Relaxed structures: GaSe

In GaSe, one Se atom in 14 (site 2 of 2) was replaced by V, Mo or Ru. All runs used one cell of 28 atoms, in which the atoms and the lattice relaxed.

GaSe (R3m), relaxed in r2SCAN+rVV10:
{"group": "R3m", "cell": {"a": 3.756, "c": 24.089}, "sites": [["Ga", "3a", 0, 0, 0.0039], ["Ga", "3a", 0, 0, 0.9029], ["Se", "3a", 0, 0, 0.5215], ["Se", "3a", 0, 0, 0.7185]]}

V substituting for Se (site 2 of 2) in GaSe (R3m), 1 in 14, spin-polarized, relaxed in r2SCAN+rVV10:
{"group": "R3", "cell": {"a": 9.893, "c": 23.32}, "sites": [["Ga", "3a", 0, 0, 0.565], ["Ga", "3a", 0, 0, 0.6683], ["Ga", "9b", 0.0493, 0.8094, 0.2329], ["Ga", "9b", 0.0511, 0.8115, 0.3365], ["Ga", "9b", 0.1503, 0.4377, 0.565], ["Ga", "9b", 0.1668, 0.4635, 0.6709], ["Se", "3a", 0, 0, 0.8424], ["Se", "9b", 0.0502, 0.81, 0.5161], ["Se", "9b", 0.0549, 0.8106, 0.7156], ["Se", "9b", 0.1424, 0.4235, 0.0508], ["Se", "9b", 0.1478, 0.4336, 0.8478], ["V", "3a", 0, 0, 0.0898]]}

V substituting for Se (site 2 of 2) in GaSe (R3m), 1 in 14, spin-polarized, relaxed in rVV10 (doubtful):
{"group": "R3", "cell": {"a": 10.267, "c": 22.76}, "sites": [["Ga", "3a", 0, 0, 0.5594], ["Ga", "3a", 0, 0, 0.6665], ["Ga", "9b", 0.0495, 0.8097, 0.2265], ["Ga", "9b", 0.05, 0.8127, 0.3352], ["Ga", "9b", 0.1618, 0.4401, 0.5705], ["Ga", "9b", 0.1754, 0.4712, 0.6845], ["Se", "3a", 0, 0, 0.8411], ["Se", "9b", 0.0436, 0.8083, 0.7157], ["Se", "9b", 0.0544, 0.8112, 0.5117], ["Se", "9b", 0.1467, 0.4305, 0.0507], ["Se", "9b", 0.1498, 0.4364, 0.839], ["V", "3a", 0, 0, 0.1036]]}

Mo substituting for Se (site 2 of 2) in GaSe (R3m), 1 in 14, spin-polarized, relaxed in r2SCAN+rVV10:
{"group": "R3", "cell": {"a": 9.994, "c": 22.725}, "sites": [["Ga", "3a", 0, 0, 0.5619], ["Ga", "3a", 0, 0, 0.6681], ["Ga", "9b", 0.0489, 0.8096, 0.2301], ["Ga", "9b", 0.0492, 0.8117, 0.3365], ["Ga", "9b", 0.1511, 0.437, 0.5675], ["Ga", "9b", 0.171, 0.4675, 0.6771], ["Mo", "3a", 0, 0, 0.0916], ["Se", "3a", 0, 0, 0.8434], ["Se", "9b", 0.0489, 0.81, 0.7149], ["Se", "9b", 0.052, 0.8101, 0.5145], ["Se", "9b", 0.1437, 0.4279, 0.0506], ["Se", "9b", 0.1469, 0.4328, 0.8448]]}

Mo substituting for Se (site 2 of 2) in GaSe (R3m), 1 in 14, spin-polarized, relaxed in rVV10:
{"group": "R3", "cell": {"a": 10.259, "c": 22.855}, "sites": [["Ga", "3a", 0, 0, 0.3325], ["Ga", "3a", 0, 0, 0.4398], ["Ga", "9b", 0.038, 0.2008, 0.986], ["Ga", "9b", 0.0511, 0.2299, 0.0983], ["Ga", "9b", 0.1428, 0.7157, 0.4383], ["Ga", "9b", 0.1451, 0.7161, 0.3303], ["Mo", "3a", 0, 0, 0.9046], ["Se", "3a", 0, 0, 0.1575], ["Se", "9b", 0.0468, 0.2312, 0.825], ["Se", "9b", 0.0488, 0.2367, 0.6151], ["Se", "9b", 0.1429, 0.7125, 0.9504], ["Se", "9b", 0.1436, 0.7189, 0.1543]]}

Ru substituting for Se (site 2 of 2) in GaSe (R3m), 1 in 14, spin-polarized, relaxed in r2SCAN+rVV10:
{"group": "R3", "cell": {"a": 9.914, "c": 22.922}, "sites": [["Ga", "3a", 0, 0, 0.5639], ["Ga", "3a", 0, 0, 0.6684], ["Ga", "9b", 0.0487, 0.8101, 0.231], ["Ga", "9b", 0.0507, 0.8119, 0.3362], ["Ga", "9b", 0.1475, 0.4371, 0.5663], ["Ga", "9b", 0.163, 0.4597, 0.6745], ["Ru", "3a", 0, 0, 0.0807], ["Se", "3a", 0, 0, 0.8439], ["Se", "9b", 0.0517, 0.8098, 0.717], ["Se", "9b", 0.0526, 0.8107, 0.5157], ["Se", "9b", 0.145, 0.4273, 0.0525], ["Se", "9b", 0.1478, 0.4339, 0.8453]]}

Ru substituting for Se (site 2 of 2) in GaSe (R3m), 1 in 14, spin-polarized, relaxed in rVV10:
{"group": "R3", "cell": {"a": 10.216, "c": 22.747}, "sites": [["Ga", "3a", 0, 0, 0.5611], ["Ga", "3a", 0, 0, 0.6688], ["Ga", "9b", 0.0486, 0.8103, 0.2285], ["Ga", "9b", 0.0502, 0.8118, 0.3367], ["Ga", "9b", 0.1476, 0.4361, 0.5672], ["Ga", "9b", 0.1678, 0.4642, 0.6796], ["Ru", "3a", 0, 0, 0.0846], ["Se", "3a", 0, 0, 0.8432], ["Se", "9b", 0.0481, 0.8097, 0.7179], ["Se", "9b", 0.053, 0.8107, 0.5133], ["Se", "9b", 0.1458, 0.4295, 0.0531], ["Se", "9b", 0.1487, 0.4351, 0.8419]]}
